Trigonal Ta2AsP from first principles

This crystal was derived from Hf2AsP (R3m) by replacing Hf by Ta.

PBEsol: plane-wave DFT, gave the structure
MACE-MPA-0: machine-learned potential, relaxed for itself

Computing times, on virtual CPUs of a shared AMD EPYC server
Method | k-points | One run
PBEsol | 13×13×13 | 52 s on 1 CPU
r2SCAN | 13×13×13 | 97 s on 1 CPU
HSE06 | 11×11×11 | 60 s on 8 CPUs
HSE12s | 11×11×11 | 57 s on 8 CPUs
MACE-MPA-0 | n/a | under 1 s on 1 CPU
One run is the wall time to compute the 4-atom cell from scratch, at fixed geometry with those k-points, plus any analysis of its bands, orbitals and charges, which differs between methods.

A machine-learned potential finds that this structure, once disturbed, distorts and gains at least 35 meV per atom. The formation energy's elemental references include orthorhombic P. The plasma energy is the unscreened one, from the bands' slopes on the Fermi surface, which was sampled on a fine grid of its own, and not on the k-mesh. It is not the plasmon's energy, which is shifted by transitions between bands. Among metals that have been measured, Drude fits to optical data mostly come within 10% of such values for simple and noble metals. They are up to about 40% lower for transition metals and their compounds, and lower still for strongly correlated ones. The mean over directions is a root mean square. Spin-orbit coupling can matter with Ta: in tests on metals with 5d elements, it lowered the plasma energy by 5% typically and 17% at most. The product ρλ of resistivity and mean free path follows from the Fermi surface alone, which was sampled on a fine grid of its own, and not on the k-mesh. It assumes one mean free path λ for all electrons, and gives neither ρ nor λ by itself. The smaller it is, the less resistivity a thin film's or wire's surfaces add. As a guide to real films it is rough: among metals that have been measured, fits to resistivity against thickness match it for some, and are larger for most, at times tenfold. The mean over directions is a harmonic one. Spin-orbit coupling can matter with Ta: in tests on W and Pt, it raised ρλ by 10 to 25%.

The crystal is trigonal, R3m (No. 160, hexagonal axes), with a = 3.394 Å, c = 19.733 Å. Its sites are P 3a (0, 0, 0.5910); As 3a (0, 0, 0.4254); Ta 3a (0, 0, 0.0048), 3a (0, 0, 0.1794).

At 0 K, PBEsol finds no imaginary vibration at the zone centre.

Property | PBEsol | MACE-MPA-0
Formation energy (eV/atom) | −0.513 | −0.536
Volume per atom (Å³) | 16.40 | 16.28
Drude plasma energy (mean over directions), in eV | 4.56 | n/a
Resistivity times mean free path, ρλ (mean over directions), in 10⁻¹⁶ Ω m² | 12.5 | n/a

It has no band gap in PBEsol, and the states at the Fermi level are mainly Ta d. It has none in HSE06 or HSE12s either.